Relaxed structures: La4O

In La4O, a fraction x of the La atoms was replaced by Y. Every composition used one cell of 5 atoms with 4 of these sites, and the atoms and the lattice relaxed.

La4O (Pm-3m), relaxed in BEEF-vdW (VASP):
{"group": "Pm-3m", "cell": {"a": 5.238}, "sites": [["La", "1a", 0, 0, 0], ["La", "3c", 0, 0.5, 0.5], ["O", "1b", 0.5, 0.5, 0.5]]}

La4O (Pm-3m), relaxed in optB88-vdW (VASP):
{"group": "Pm-3m", "cell": {"a": 5.183}, "sites": [["La", "1a", 0, 0, 0], ["La", "3c", 0, 0.5, 0.5], ["O", "1b", 0.5, 0.5, 0.5]]}

La4O (Pm-3m), relaxed in r2SCAN+D3(BJ) (our DFT code):
{"group": "Pm-3m", "cell": {"a": 5.16}, "sites": [["La", "1a", 0, 0, 0], ["La", "3c", 0, 0.5, 0.5], ["O", "1b", 0.5, 0.5, 0.5]]}

La3YO (Pm-3m), relaxed in BEEF-vdW (VASP):
{"group": "Pm-3m", "cell": {"a": 5.213}, "sites": [["La", "3c", 0, 0.5, 0.5], ["O", "1b", 0.5, 0.5, 0.5], ["Y", "1a", 0, 0, 0]]}

La2Y2O (P4/mmm), relaxed in BEEF-vdW (VASP):
{"group": "P4/mmm", "cell": {"a": 5.403, "c": 4.657}, "sites": [["La", "2e", 0, 0.5, 0.5], ["O", "1d", 0.5, 0.5, 0.5], ["Y", "1a", 0, 0, 0], ["Y", "1c", 0.5, 0.5, 0]]}

La2Y2O (P4/mmm), relaxed in optB88-vdW (VASP):
{"group": "P4/mmm", "cell": {"a": 5.328, "c": 4.649}, "sites": [["La", "2e", 0, 0.5, 0.5], ["O", "1d", 0.5, 0.5, 0.5], ["Y", "1a", 0, 0, 0], ["Y", "1c", 0.5, 0.5, 0]]}

La2Y2O (P4/mmm), relaxed in r2SCAN+D3(BJ) (our DFT code):
{"group": "P4/mmm", "cell": {"a": 5.366, "c": 4.594}, "sites": [["La", "2e", 0, 0.5, 0.5], ["O", "1d", 0.5, 0.5, 0.5], ["Y", "1a", 0, 0, 0], ["Y", "1c", 0.5, 0.5, 0]]}

La2Y2O (P4/mmm), relaxed in HSE06 (our DFT code):
{"group": "P4/mmm", "cell": {"a": 5.468, "c": 4.569}, "sites": [["La", "2e", 0, 0.5, 0.5], ["O", "1d", 0.5, 0.5, 0.5], ["Y", "1a", 0, 0, 0], ["Y", "1c", 0.5, 0.5, 0]]}

LaY3O (P4/mmm), relaxed in PBEsol (our DFT code):
{"group": "P4/mmm", "cell": {"a": 4.759, "c": 5.362}, "sites": [["La", "1c", 0.5, 0.5, 0], ["O", "1d", 0.5, 0.5, 0.5], ["Y", "1a", 0, 0, 0], ["Y", "2e", 0, 0.5, 0.5]]}

LaY3O (P4/mmm), relaxed in BEEF-vdW (VASP):
{"group": "P4/mmm", "cell": {"a": 4.842, "c": 5.489}, "sites": [["La", "1c", 0.5, 0.5, 0], ["O", "1d", 0.5, 0.5, 0.5], ["Y", "1a", 0, 0, 0], ["Y", "2e", 0, 0.5, 0.5]]}

LaY3O (P4/mmm), relaxed in HSE06 (our DFT code):
{"group": "P4/mmm", "cell": {"a": 4.81, "c": 5.559}, "sites": [["La", "1c", 0.5, 0.5, 0], ["O", "1d", 0.5, 0.5, 0.5], ["Y", "1a", 0, 0, 0], ["Y", "2e", 0, 0.5, 0.5]]}

Y4O (Pm-3m), relaxed in BEEF-vdW (VASP):
{"group": "Pm-3m", "cell": {"a": 4.965}, "sites": [["O", "1b", 0.5, 0.5, 0.5], ["Y", "1a", 0, 0, 0], ["Y", "3c", 0, 0.5, 0.5]]}

Y4O (Pm-3m), relaxed in optB88-vdW (VASP):
{"group": "Pm-3m", "cell": {"a": 4.924}, "sites": [["O", "1b", 0.5, 0.5, 0.5], ["Y", "1a", 0, 0, 0], ["Y", "3c", 0, 0.5, 0.5]]}
